Relaxed structures: Y2Sc3N5

Biaxial strain was applied to Y2Sc3N5 in the (0001) plane. Positive strain is tensile. Indices refer to the conventional cell of the ordered crystal (R-3m). On the cubic axes of the simpler crystal in which Sc and Y aren't told apart, (0001) is of the type {111}. The atoms and the rest of the lattice relaxed, so that the only stress is the imposed one.

Y2Sc3N5 (R-3m), relaxed in PBE (VASP):
{"group": "R-3m", "cell": {"a": 3.309, "c": 40.491}, "sites": [["N", "3b", 0, 0, 0.5], ["N", "6c", 0, 0, 0.0953], ["N", "6c", 0, 0, 0.3016], ["Sc", "3a", 0, 0, 0], ["Sc", "6c", 0, 0, 0.3968], ["Y", "6c", 0, 0, 0.2024]]}

Y2Sc3N5 (R-3m), relaxed in r2SCAN (VASP):
{"group": "R-3m", "cell": {"a": 3.302, "c": 40.431}, "sites": [["N", "3b", 0, 0, 0.5], ["N", "6c", 0, 0, 0.0953], ["N", "6c", 0, 0, 0.3016], ["Sc", "3a", 0, 0, 0], ["Sc", "6c", 0, 0, 0.3968], ["Y", "6c", 0, 0, 0.2024]]}

Y2Sc3N5 (R-3m), relaxed in vdW-DF-C09 (SIESTA):
{"group": "R-3m", "cell": {"a": 3.279, "c": 40.148}, "sites": [["N", "3b", 0, 0, 0.5], ["N", "6c", 0, 0, 0.095], ["N", "6c", 0, 0, 0.3017], ["Sc", "3a", 0, 0, 0], ["Sc", "6c", 0, 0, 0.3966], ["Y", "6c", 0, 0, 0.2025]]}

Y2Sc3N5 (R-3m), -1.5% biaxial strain in the (0001) plane, relaxed in PBE (VASP):
{"group": "R-3m", "cell": {"a": 3.26, "c": 40.764}, "sites": [["N", "3b", 0, 0, 0.5], ["N", "6c", 0, 0, 0.0952], ["N", "6c", 0, 0, 0.3016], ["Sc", "3a", 0, 0, 0], ["Sc", "6c", 0, 0, 0.3967], ["Y", "6c", 0, 0, 0.2024]]}

Y2Sc3N5 (R-3m), -3% biaxial strain in the (0001) plane, relaxed in PBE (VASP):
{"group": "R-3m", "cell": {"a": 3.21, "c": 41.044}, "sites": [["N", "3b", 0, 0, 0.5], ["N", "6c", 0, 0, 0.0951], ["N", "6c", 0, 0, 0.3016], ["Sc", "3a", 0, 0, 0], ["Sc", "6c", 0, 0, 0.3967], ["Y", "6c", 0, 0, 0.2025]]}

Y2Sc3N5 (R-3m), -4.5% biaxial strain in the (0001) plane, relaxed in PBE (VASP):
{"group": "R-3m", "cell": {"a": 3.16, "c": 41.332}, "sites": [["N", "3b", 0, 0, 0.5], ["N", "6c", 0, 0, 0.095], ["N", "6c", 0, 0, 0.3016], ["Sc", "3a", 0, 0, 0], ["Sc", "6c", 0, 0, 0.3967], ["Y", "6c", 0, 0, 0.2025]]}

Y2Sc3N5 (R-3m), -4.5% biaxial strain in the (0001) plane, relaxed in r2SCAN (VASP):
{"group": "R-3m", "cell": {"a": 3.154, "c": 41.261}, "sites": [["N", "3b", 0, 0, 0.5], ["N", "6c", 0, 0, 0.0951], ["N", "6c", 0, 0, 0.3016], ["Sc", "3a", 0, 0, 0], ["Sc", "6c", 0, 0, 0.3967], ["Y", "6c", 0, 0, 0.2025]]}

Y2Sc3N5 (R-3m), -4.5% biaxial strain in the (0001) plane, relaxed in vdW-DF-C09 (SIESTA):
{"group": "R-3m", "cell": {"a": 3.132, "c": 41.034}, "sites": [["N", "3b", 0, 0, 0.5], ["N", "6c", 0, 0, 0.0947], ["N", "6c", 0, 0, 0.3017], ["Sc", "3a", 0, 0, 0], ["Sc", "6c", 0, 0, 0.3966], ["Y", "6c", 0, 0, 0.2026]]}

Y2Sc3N5 (R-3m), -4.5% biaxial strain in the (0001) plane, other dimensions held, relaxed in PBE (VASP):
{"group": "R-3m", "cell": {"a": 3.16, "c": 40.492}, "sites": [["N", "3b", 0, 0, 0.5], ["N", "6c", 0, 0, 0.0949], ["N", "6c", 0, 0, 0.3017], ["Sc", "3a", 0, 0, 0], ["Sc", "6c", 0, 0, 0.3966], ["Y", "6c", 0, 0, 0.2026]]}
